Relaxed structures: NaInTe2

In NaInTe2, every In atom was replaced by Al, Ga or Lu. Each began in the structure of NaInTe2, and the atoms and the lattice relaxed within its symmetry.

NaInTe2 (P-3m1), relaxed in PBEsol (VASP):
{"group": "P-3m1", "cell": {"a": 4.261, "c": 7.544}, "sites": [["In", "1b", 0, 0, 0.5], ["Na", "1a", 0, 0, 0], ["Te", "2d", "1/3", "2/3", 0.2779]]}

NaInTe2 (P-3m1), relaxed in BEEF-vdW (VASP):
{"group": "P-3m1", "cell": {"a": 4.37, "c": 7.633}, "sites": [["In", "1b", 0, 0, 0.5], ["Na", "1a", 0, 0, 0], ["Te", "2d", "1/3", "2/3", 0.2749]]}

NaAlTe2 (P-3m1), relaxed in BEEF-vdW (VASP):
{"group": "P-3m1", "cell": {"a": 4.127, "c": 7.531}, "sites": [["Al", "1b", 0, 0, 0.5], ["Na", "1a", 0, 0, 0], ["Te", "2d", "1/3", "2/3", 0.2927]]}

NaGaTe2 (P-3m1), relaxed in r2SCAN (VASP):
{"group": "P-3m1", "cell": {"a": 4.117, "c": 7.498}, "sites": [["Ga", "1b", 0, 0, 0.5], ["Na", "1a", 0, 0, 0], ["Te", "2d", "1/3", "2/3", 0.2899]]}

NaGaTe2 (P-3m1), relaxed in PBEsol (VASP):
{"group": "P-3m1", "cell": {"a": 4.05, "c": 7.583}, "sites": [["Ga", "1b", 0, 0, 0.5], ["Na", "1a", 0, 0, 0], ["Te", "2d", "1/3", "2/3", 0.2907]]}

NaGaTe2 (P-3m1), relaxed in BEEF-vdW (VASP):
{"group": "P-3m1", "cell": {"a": 4.17, "c": 7.625}, "sites": [["Ga", "1b", 0, 0, 0.5], ["Na", "1a", 0, 0, 0], ["Te", "2d", "1/3", "2/3", 0.2875]]}

NaLuTe2 (P-3m1), relaxed in PBEsol (VASP):
{"group": "P-3m1", "cell": {"a": 4.264, "c": 7.602}, "sites": [["Lu", "1b", 0, 0, 0.5], ["Na", "1a", 0, 0, 0], ["Te", "2d", "1/3", "2/3", 0.2724]]}

NaLuTe2 (P-3m1), relaxed in BEEF-vdW (VASP):
{"group": "P-3m1", "cell": {"a": 4.359, "c": 7.694}, "sites": [["Lu", "1b", 0, 0, 0.5], ["Na", "1a", 0, 0, 0], ["Te", "2d", "1/3", "2/3", 0.2714]]}

NaGaTe2 (P-3m1), held on the lattice of NaInTe2, relaxed in r2SCAN (VASP):
{"group": "P-3m1", "cell": {"a": 4.306, "c": 7.554}, "sites": [["Ga", "1b", 0, 0, 0.5], ["Na", "1a", 0, 0, 0], ["Te", "2d", "1/3", "2/3", 0.2947]]}

NaGaTe2 (P-3m1), held on the lattice of NaInTe2, relaxed in PBEsol (VASP):
{"group": "P-3m1", "cell": {"a": 4.263, "c": 7.54}, "sites": [["Ga", "1b", 0, 0, 0.5], ["Na", "1a", 0, 0, 0], ["Te", "2d", "1/3", "2/3", 0.2957]]}

NaGaTe2 (P-3m1), held on the lattice of NaInTe2, relaxed in BEEF-vdW (VASP):
{"group": "P-3m1", "cell": {"a": 4.371, "c": 7.63}, "sites": [["Ga", "1b", 0, 0, 0.5], ["Na", "1a", 0, 0, 0], ["Te", "2d", "1/3", "2/3", 0.2908]]}
